Relaxed structures: Y5PdIn4

Films of Y5PdIn4 with (110) faces were cut to different thicknesses. Each has the bulk's composition, and bare surfaces. Indices refer to the conventional cell of the ordered crystal (P4/mmm). The in-plane lattice was held at the bulk's, and all atoms relaxed.

Y5PdIn4 (P4/mmm), relaxed in PBEsol:
{"group": "P4/mmm", "cell": {"a": 3.502, "c": 20.033}, "sites": [["In", "2h", 0.5, 0.5, 0.1037], ["In", "2h", 0.5, 0.5, 0.3109], ["Pd", "1d", 0.5, 0.5, 0.5], ["Y", "1a", 0, 0, 0], ["Y", "2g", 0, 0, 0.208], ["Y", "2g", 0, 0, 0.416]]}

The (110) surface of Y5PdIn4 (P4/mmm), 5.0 Å film, relaxed in r2SCAN:
20
Lattice="20.2946 0 0 0 5.0129 0 0 0 15.4795" pbc="T T F"
Y 0 2.506 6.163
Y 3.964 2.506 6.367
Y 16.33 2.506 6.367
Y 8.354 2.506 6.472
Y 11.941 2.506 6.472
In 1.91 0 6.611
In 18.385 0 6.611
In 6.128 0 6.668
In 14.166 0 6.668
Pd 10.147 0 6.914
Pd 10.147 2.506 8.566
In 6.128 2.506 8.811
In 14.166 2.506 8.811
In 1.91 2.506 8.869
In 18.385 2.506 8.869
Y 8.354 0 9.007
Y 11.941 0 9.007
Y 3.964 0 9.112
Y 16.33 0 9.112
Y 0 0 9.317

The (110) surface of Y5PdIn4 (P4/mmm), 5.0 Å film, relaxed in PBEsol:
20
Lattice="20.0285 0 0 0 4.9535 0 0 0 15.4795" pbc="T T F"
Y 0 2.477 6.137
Y 3.891 2.477 6.388
Y 16.138 2.477 6.388
Y 8.238 2.477 6.483
Y 11.79 2.477 6.483
In 1.845 0 6.632
In 18.183 0 6.632
In 6.029 0 6.681
In 13.999 0 6.681
Pd 10.014 0 6.916
Pd 10.014 2.477 8.563
In 1.845 2.477 8.847
In 6.029 2.477 8.799
In 13.999 2.477 8.799
In 18.183 2.477 8.847
Y 8.238 0 8.996
Y 11.79 0 8.996
Y 3.891 0 9.091
Y 16.138 0 9.091
Y 0 0 9.343

The (110) surface of Y5PdIn4 (P4/mmm), 7.4 Å film, relaxed in r2SCAN:
30
Lattice="20.2946 0 0 0 5.0129 0 0 0 17.9589" pbc="T T F"
In 2.042 0 6.39
In 18.253 0 6.39
Y 0 2.506 6.407
Y 4.139 2.506 6.429
Y 16.155 2.506 6.429
In 6.205 0 6.474
In 14.09 0 6.474
Y 8.366 2.506 6.459
Y 11.928 2.506 6.459
Pd 10.147 0 6.793
Y 0 0 8.979
Y 4.153 0 8.979
Y 8.418 0 8.979
Y 11.876 0 8.979
Y 16.142 0 8.979
In 2.066 2.506 8.979
In 6.273 2.506 8.979
Pd 10.147 2.506 8.979
In 14.021 2.506 8.979
In 18.228 2.506 8.979
Pd 10.147 0 11.166
In 6.205 0 11.485
In 14.09 0 11.485
Y 4.139 2.506 11.53
Y 8.366 2.506 11.5
Y 11.928 2.506 11.5
Y 16.155 2.506 11.53
In 2.042 0 11.569
In 18.253 0 11.569
Y 0 2.506 11.552

The (110) surface of Y5PdIn4 (P4/mmm), 7.4 Å film, relaxed in PBEsol:
30
Lattice="20.0285 0 0 0 4.9535 0 0 0 17.9589" pbc="T T F"
In 2.029 0 6.445
In 17.999 0 6.445
In 6.134 0 6.511
In 13.895 0 6.511
Y 0 2.477 6.46
Y 4.1 2.477 6.476
Y 8.275 2.477 6.482
Y 11.753 2.477 6.482
Y 15.928 2.477 6.476
Pd 10.014 0 6.803
Y 0 0 8.979
Y 4.104 0 8.979
Y 8.305 0 8.979
Y 11.724 0 8.979
Y 15.925 0 8.979
In 2.044 2.477 8.979
In 6.2 2.477 8.979
Pd 10.014 2.477 8.979
In 13.829 2.477 8.979
In 17.984 2.477 8.979
Pd 10.014 0 11.156
In 6.134 0 11.448
In 13.895 0 11.448
In 2.029 0 11.514
In 17.999 0 11.514
Y 0 2.477 11.499
Y 4.1 2.477 11.483
Y 8.275 2.477 11.477
Y 11.753 2.477 11.477
Y 15.928 2.477 11.483

The (110) surface of Y5PdIn4 (P4/mmm), 9.9 Å film, relaxed in r2SCAN:
40
Lattice="20.2946 0 0 0 5.0129 0 0 0 20.4384" pbc="T T F"
Y 0 2.506 6.284
In 2.015 0 6.434
In 18.28 0 6.434
Y 4.077 2.506 6.362
Y 16.218 2.506 6.362
In 6.199 0 6.541
In 14.095 0 6.541
Y 8.383 2.506 6.451
Y 11.912 2.506 6.451
Pd 10.147 0 6.806
Pd 10.147 2.506 8.786
In 2.065 2.506 8.869
In 6.267 2.506 8.877
In 14.028 2.506 8.877
In 18.23 2.506 8.869
Y 0 0 9.033
Y 4.164 0 9.033
Y 8.433 0 9.001
Y 11.861 0 9.001
Y 16.131 0 9.033
Y 0 2.506 11.405
Y 4.164 2.506 11.405
Y 8.433 2.506 11.438
Y 11.861 2.506 11.438
Y 16.131 2.506 11.405
In 2.065 0 11.569
In 6.267 0 11.562
In 14.028 0 11.562
In 18.23 0 11.569
Pd 10.147 0 11.652
Pd 10.147 2.506 13.632
In 6.199 2.506 13.897
In 14.095 2.506 13.897
Y 8.383 0 13.988
Y 11.912 0 13.988
In 2.015 2.506 14.004
In 18.28 2.506 14.004
Y 4.077 0 14.077
Y 16.218 0 14.077
Y 0 0 14.155

The (110) surface of Y5PdIn4 (P4/mmm), 9.9 Å film, relaxed in PBEsol:
40
Lattice="20.0285 0 0 0 4.9535 0 0 0 20.4384" pbc="T T F"
Y 0 2.477 6.336
Y 4.037 2.477 6.419
Y 15.992 2.477 6.419
In 1.995 0 6.503
In 18.034 0 6.503
Y 8.275 2.477 6.48
Y 11.753 2.477 6.48
In 6.122 0 6.584
In 13.907 0 6.584
Pd 10.014 0 6.827
Pd 10.014 2.477 8.79
In 2.039 2.477 8.882
In 6.193 2.477 8.895
In 13.836 2.477 8.895
In 17.989 2.477 8.882
Y 8.318 0 9.015
Y 11.71 0 9.015
Y 0 0 9.053
Y 4.112 0 9.052
Y 15.916 0 9.052
Y 0 2.477 11.385
Y 4.112 2.477 11.387
Y 8.318 2.477 11.424
Y 11.71 2.477 11.424
Y 15.916 2.477 11.387
In 6.193 0 11.543
In 13.836 0 11.543
In 2.039 0 11.556
Pd 10.014 0 11.648
In 17.989 0 11.556
Pd 10.014 2.477 13.611
In 1.995 2.477 13.936
In 6.122 2.477 13.854
In 13.907 2.477 13.854
In 18.034 2.477 13.936
Y 4.037 0 14.019
Y 8.275 0 13.958
Y 11.753 0 13.958
Y 15.992 0 14.019
Y 0 0 14.103
